Relaxed structures: TiAl3

In TiAl3, a fraction x of the Ti atoms was replaced by W. Every composition used one cell of 12 atoms with 3 of these sites, and the atoms and the lattice relaxed.

TiAl3 (Fmmm), relaxed in r2SCAN (our DFT code):
{"group": "Fmmm", "cell": {"a": 5.406, "b": 5.407, "c": 8.566}, "sites": [["Al", "4b", 0, 0, 0.5], ["Al", "8f", 0.25, 0.25, 0.25], ["Ti", "4a", 0, 0, 0]]}

TiAl3 (Fmmm), relaxed in LDA (our DFT code):
{"group": "Fmmm", "cell": {"a": 5.342, "b": 5.343, "c": 8.488}, "sites": [["Al", "4b", 0, 0, 0.5], ["Al", "8f", 0.25, 0.25, 0.25], ["Ti", "4a", 0, 0, 0]]}

TiAl3 (Fmmm), relaxed in HSE06 (our DFT code):
{"group": "Fmmm", "cell": {"a": 5.393, "b": 5.398, "c": 8.609}, "sites": [["Al", "4b", 0, 0, 0.5], ["Al", "8f", 0.25, 0.25, 0.25], ["Ti", "4a", 0, 0, 0]]}

Ti2WAl9 (Fmmm), relaxed in PBEsol (VASP):
{"group": "Fmmm", "cell": {"a": 5.373, "b": 8.439, "c": 16.11}, "sites": [["Al", "4b", 0, 0, 0.5], ["Al", "8f", 0.25, 0.25, 0.25], ["Al", "8i", 0, 0, 0.1674], ["Al", "16j", 0.25, 0.25, 0.0831], ["Ti", "8i", 0, 0, 0.3341], ["W", "4a", 0, 0, 0]]}

Ti2WAl9 (Fmmm), relaxed in LDA (our DFT code):
{"group": "Fmmm", "cell": {"a": 5.322, "b": 8.374, "c": 15.958}, "sites": [["Al", "4b", 0, 0, 0.5], ["Al", "8f", 0.25, 0.25, 0.25], ["Al", "8i", 0, 0, 0.1676], ["Al", "16j", 0.25, 0.25, 0.0832], ["Ti", "8i", 0, 0, 0.3341], ["W", "4a", 0, 0, 0]]}

Ti2WAl9 (Fmmm), relaxed in HSE06 (our DFT code):
{"group": "Fmmm", "cell": {"a": 5.376, "b": 8.461, "c": 16.118}, "sites": [["Al", "4b", 0, 0, 0.5], ["Al", "8f", 0.25, 0.25, 0.25], ["Al", "8i", 0, 0, 0.1674], ["Al", "16j", 0.25, 0.25, 0.0831], ["Ti", "8i", 0, 0, 0.3341], ["W", "4a", 0, 0, 0]]}

TiW2Al9 (Fmmm), relaxed in PBEsol (VASP):
{"group": "Fmmm", "cell": {"a": 5.361, "b": 8.338, "c": 16.095}, "sites": [["Al", "4a", 0, 0, 0], ["Al", "8f", 0.25, 0.25, 0.25], ["Al", "8i", 0, 0, 0.3346], ["Al", "16j", 0.25, 0.25, 0.083], ["Ti", "4b", 0, 0, 0.5], ["W", "8i", 0, 0, 0.1689]]}

TiW2Al9 (Fmmm), relaxed in LDA (our DFT code):
{"group": "Fmmm", "cell": {"a": 5.312, "b": 8.275, "c": 15.951}, "sites": [["Al", "4a", 0, 0, 0], ["Al", "8f", 0.25, 0.25, 0.25], ["Al", "8i", 0, 0, 0.3348], ["Al", "16j", 0.25, 0.25, 0.0829], ["Ti", "4b", 0, 0, 0.5], ["W", "8i", 0, 0, 0.1689]]}

TiW2Al9 (Fmmm), relaxed in HSE06 (our DFT code):
{"group": "Fmmm", "cell": {"a": 5.355, "b": 8.353, "c": 16.11}, "sites": [["Al", "4a", 0, 0, 0], ["Al", "8f", 0.25, 0.25, 0.25], ["Al", "8i", 0, 0, 0.3353], ["Al", "16j", 0.25, 0.25, 0.083], ["Ti", "4b", 0, 0, 0.5], ["W", "8i", 0, 0, 0.1706]]}

WAl3 (Fmmm), relaxed in r2SCAN (our DFT code):
{"group": "Fmmm", "cell": {"a": 5.388, "b": 5.39, "c": 8.223}, "sites": [["Al", "4b", 0, 0, 0.5], ["Al", "8f", 0.25, 0.25, 0.25], ["W", "4a", 0, 0, 0]]}

WAl3 (Fmmm), relaxed in PBEsol (VASP):
{"group": "Fmmm", "cell": {"a": 5.391, "b": 5.393, "c": 8.212}, "sites": [["Al", "4b", 0, 0, 0.5], ["Al", "8f", 0.25, 0.25, 0.25], ["W", "4a", 0, 0, 0]]}

WAl3 (Fmmm), relaxed in LDA (our DFT code):
{"group": "Fmmm", "cell": {"a": 5.343, "b": 5.345, "c": 8.158}, "sites": [["Al", "4b", 0, 0, 0.5], ["Al", "8f", 0.25, 0.25, 0.25], ["W", "4a", 0, 0, 0]]}

WAl3 (Fmmm), relaxed in HSE06 (our DFT code):
{"group": "Fmmm", "cell": {"a": 5.378, "b": 5.382, "c": 8.248}, "sites": [["Al", "4b", 0, 0, 0.5], ["Al", "8f", 0.25, 0.25, 0.25], ["W", "4a", 0, 0, 0]]}
